Relaxed structures: MnZn

The amount of Ni in MnZn was varied, by putting it in place of one Mn atom in cells of 32, 16 and 8 atoms. In each cell the atoms and the lattice relaxed.

Ni substituting for Mn in MnZn (Pm-3m), 6.25% Ni, spin-polarized, relaxed in PBEsol (Quantum ESPRESSO):
{"group": "Fm-3m", "cell": {"a": 11.714}, "sites": [["Mn", "4b", 0, 0, 0.5], ["Mn", "8c", 0.25, 0.25, 0.25], ["Mn", "24d", 0, 0.25, 0.25], ["Mn", "24e", 0, 0, 0.2499], ["Ni", "4a", 0, 0, 0], ["Zn", "32f", 0.1231, 0.1231, 0.1231], ["Zn", "32f", 0.1252, 0.1252, 0.3748]]}

Ni substituting for Mn in MnZn (Pm-3m), 12.5% Ni, spin-polarized, relaxed in PBEsol (Quantum ESPRESSO):
{"group": "Pm-3m", "cell": {"a": 5.844}, "sites": [["Mn", "1b", 0.5, 0.5, 0.5], ["Mn", "3c", 0, 0.5, 0.5], ["Mn", "3d", 0, 0, 0.5], ["Ni", "1a", 0, 0, 0], ["Zn", "8g", 0.2464, 0.2464, 0.2464]]}

Ni substituting for Mn in MnZn (Pm-3m), 25% Ni, spin-polarized, relaxed in PBEsol (Quantum ESPRESSO):
{"group": "Im-3m", "cell": {"a": 5.827}, "sites": [["Mn", "6b", 0, 0, 0.5], ["Ni", "2a", 0, 0, 0], ["Zn", "8c", 0.25, 0.25, 0.25]]}
